Relaxed structures: PNF2

In PNF2, one N atom in 8 was replaced by Ge or As. All runs used one cell of 32 atoms, in which the atoms and the lattice relaxed.

PNF2 (Cmc21), relaxed in rVV10 (our DFT code):
{"group": "Cmc2_1", "cell": {"a": 8.458, "b": 5.206, "c": 4.964}, "sites": [["F", "8b", 0.1408, 0.3292, 0.5682], ["N", "4a", 0, 0.0993, 0.1867], ["P", "4a", 0, 0.1432, 0.4997]]}

PNF2 (Cmc21), relaxed in HSE06+D3(BJ) (our DFT code):
{"group": "Cmc2_1", "cell": {"a": 8.542, "b": 5.251, "c": 4.94}, "sites": [["F", "8b", 0.1367, 0.3215, 0.5657], ["N", "4a", 0, 0.0929, 0.1909], ["P", "4a", 0, 0.1412, 0.5006]]}

PNF2 (Cmc21), relaxed in vdW-DF-cx (SIESTA):
{"group": "Cmc2_1", "cell": {"a": 8.403, "b": 5.202, "c": 4.841}, "sites": [["F", "8b", 0.1431, 0.3253, 0.579], ["N", "4a", 0, 0.1173, 0.1688], ["P", "4a", 0, 0.1407, 0.496]]}

Ge substituting for N in PNF2 (Cmc21), 1 in 8, spin-polarized, relaxed in rVV10 (our DFT code):
32
Lattice="0 5.4996 4.7645 0 -6.1577 5.4905 8.4781 0 0" pbc="T T T"
N 0 0.17 1.4
F 1.182 -2.09 1.874
F 7.296 -2.09 1.874
F 3.041 1.261 2.133
F 5.437 1.261 2.133
P 0 -1.126 2.279
Ge 4.239 -1.437 2.443
P 4.239 2.207 2.532
N 0 -1.015 3.846
N 4.239 2.382 4.1
F 3.04 4.705 4.286
F 5.438 4.705 4.286
N 4.239 -3.677 4.675
F 1.195 1.098 4.723
F 7.284 1.098 4.723
P 4.239 3.79 4.843
P 0 0.103 4.953
F 1.19 -4.565 5.164
F 7.288 -4.565 5.164
F 3.047 -1.43 5.302
F 5.432 -1.43 5.302
P 0 -5.567 5.37
P 4.239 -2.418 5.616
N 0 -0.295 6.467
N 4.239 -2.643 7.167
F 1.188 -2.46 7.221
F 7.29 -2.46 7.221
F 3.044 0.772 7.434
F 5.434 0.772 7.434
P 0 -1.469 7.499
P 4.239 1.751 7.832
N 0 -1.176 9.036

Ge substituting for N in PNF2 (Cmc21), 1 in 8, spin-polarized, relaxed in r2SCAN+D3(BJ) (VASP):
32
Lattice="0 5.3962 4.6992 0 -6.0824 5.4621 8.3101 0 0" pbc="T T T"
N 0 0.062 1.316
F 2.975 1.329 2.108
F 5.335 1.329 2.108
P 0 -1.223 2.172
Ge 4.155 -1.393 2.469
P 4.155 2.237 2.532
N 0 -1.12 3.718
N 4.155 2.369 4.085
F 2.977 4.642 4.342
F 5.333 4.642 4.342
F 1.175 0.958 4.585
F 7.135 0.958 4.585
N 4.155 -3.518 4.717
P 0 -0.02 4.815
P 4.155 3.729 4.858
F 1.171 -4.546 5.133
F 7.14 -4.546 5.133
P 0 -5.538 5.302
F 2.982 -1.315 5.353
F 5.328 -1.315 5.353
P 4.155 -2.283 5.659
N 0 -0.421 6.304
F 1.161 3.23 6.458
F 7.149 3.23 6.458
F 1.168 -2.516 7.131
F 7.142 -2.516 7.131
N 4.155 -2.53 7.185
P 0 -1.531 7.371
F 2.981 0.82 7.446
F 5.329 0.82 7.446
P 4.155 1.777 7.84
N 0 -1.181 8.869

Ge substituting for N in PNF2 (Cmc21), 1 in 8, spin-polarized, relaxed in HSE06+D3(BJ) (our DFT code):
32
Lattice="0 5.6772 4.5776 0 -6.5771 5.5297 8.5848 0 0" pbc="T T T"
N 0 -0.046 1.346
F 3.119 1.467 2.138
F 5.466 1.467 2.138
P 0 -1.356 2.17
Ge 4.292 -1.362 2.508
P 4.292 2.391 2.511
N 0 -1.282 3.72
N 4.292 2.604 4.058
F 3.12 4.882 4.211
F 5.464 4.882 4.211
N 4.292 -3.703 4.635
F 1.171 0.761 4.662
F 7.414 0.761 4.662
P 4.292 4.005 4.764
P 0 -0.216 4.85
F 1.167 -5.175 5.207
F 7.418 -5.175 5.207
P 0 -6.157 5.39
F 3.125 -1.566 5.442
F 5.46 -1.566 5.442
P 4.292 -2.548 5.674
N 0 -0.678 6.327
F 1.162 3.401 6.321
F 7.423 3.401 6.321
F 1.164 -2.809 7.059
F 7.42 -2.809 7.059
N 4.292 -2.909 7.176
F 3.122 1.12 7.159
F 5.463 1.12 7.159
P 0 -1.843 7.338
P 4.292 2.027 7.631
N 0 -1.549 8.856

Ge substituting for N in PNF2 (Cmc21), 1 in 8, spin-polarized, relaxed in vdW-DF-cx (SIESTA):
32
Lattice="0 5.4094 4.6919 0 -5.9879 5.3276 8.3631 0 0" pbc="T T T"
N 0 0.191 1.448
F 2.972 1.326 2.032
F 5.392 1.326 2.032
P 0 -1.177 2.242
Ge 4.182 -1.255 2.443
P 4.182 2.255 2.511
N 0 -1.167 3.835
N 4.182 2.299 4.104
F 2.967 4.657 4.226
F 5.396 4.657 4.226
F 1.202 1.065 4.507
F 7.161 1.065 4.507
N 4.182 -3.54 4.639
P 0 0.072 4.829
P 4.182 3.744 4.817
F 1.195 -4.495 4.92
F 7.168 -4.495 4.92
P 0 -5.5 5.206
F 2.977 -1.221 5.152
F 5.386 -1.221 5.152
P 4.182 -2.216 5.507
N 0 -0.172 6.397
F 1.191 3.272 6.475
F 7.172 3.272 6.475
F 1.195 -2.44 6.961
F 7.168 -2.44 6.961
N 4.182 -2.349 7.084
P 0 -1.453 7.321
F 2.976 0.861 7.278
F 5.388 0.861 7.278
P 4.182 1.855 7.701
N 0 -1.313 8.901
